Computed properties of HfTiCu3 (P21/m)

HfTiCu3 was derived from Ti2Cu3 (P4/nmm) by making a 2 + 2 superlattice of Ti and Hf (100) planes.

We optimised the atoms and lattice with plane-wave PBEsol in GPAW, keeping the symmetry. We then ran r2SCAN (VASP) on the result. For comparison we relaxed it with the machine-learned potential SevenNet-0.

Computing times, on virtual CPUs of a shared Intel Xeon server
Method | k-points | One run
PBEsol (GPAW) | 10×5×2 | 21 min on 8 CPUs
r2SCAN (VASP) | 10×5×2 | not given
SevenNet-0 | n/a | under 1 s on 1 CPU
One run is the wall time to compute the 20-atom cell from scratch, at fixed geometry with those k-points, plus any analysis of its bands, orbitals and charges, which differs between methods.

The spins were started parallel, and another order may lie lower.

The crystal is monoclinic (P21/m). Its primitive cell in POSCAR format:
HfTiCu3
1.0
-3.2052 0 0
0 -0.0099 -6.3579
0 -14.1587 -0.0217
Hf Ti Cu
4 4 12
Direct
0 0.7552 0.0657
0.5 0.4948 0.9343
0 0.7487 0.6453
0.5 0.5013 0.3547
0 0.245 0.0622
0.5 0.005 0.9378
0 0.2479 0.6442
0.5 0.0021 0.3558
0 0.7637 0.2569
0 0.2409 0.2564
0.5 0.0091 0.7436
0.5 0.4863 0.7431
0 0.7605 0.4563
0 0.2417 0.4569
0.5 0.0083 0.5431
0.5 0.4895 0.5437
0 0.7641 0.8342
0 0.2366 0.8313
0.5 0.0134 0.1687
0.5 0.4859 0.1658

At 0 K, SevenNet-0 finds a vibration that is very soft or unstable.

Formation energy (eV/atom): PBEsol gives −0.134, SevenNet-0 gives −0.130
Spin moment per atom (μB): PBEsol gives 0.05, r2SCAN gives 0.06
Volume per atom (Å³): PBEsol gives 14.43, SevenNet-0 gives 14.93
Bulk modulus (GPa): SevenNet-0 gives 134

It has no band gap in PBEsol, and the states at the Fermi level are mainly Ti d and Hf d.